Relaxed structures: MgSc3O

The crystal structure of MgSc3O was changed from Pm-3m to Cmcm or Cmmm. The composition was held, and the atoms and the lattice relaxed within each structure's symmetry.

MgSc3O (Pm-3m), relaxed in r2SCAN (VASP):
{"group": "Pm-3m", "cell": {"a": 4.487}, "sites": [["Mg", "1a", 0, 0, 0], ["O", "1b", 0.5, 0.5, 0.5], ["Sc", "3c", 0, 0.5, 0.5]]}

MgSc3O (Cmcm), relaxed in PBEsol (GPAW):
{"group": "Cmcm", "cell": {"a": 3.279, "b": 12.258, "c": 8.928}, "sites": [["Mg", "4c", 0, 0.2581, 0.25], ["O", "4a", 0, 0, 0], ["Sc", "4c", 0, 0.0324, 0.75], ["Sc", "8f", 0, 0.3823, 0.5373]]}
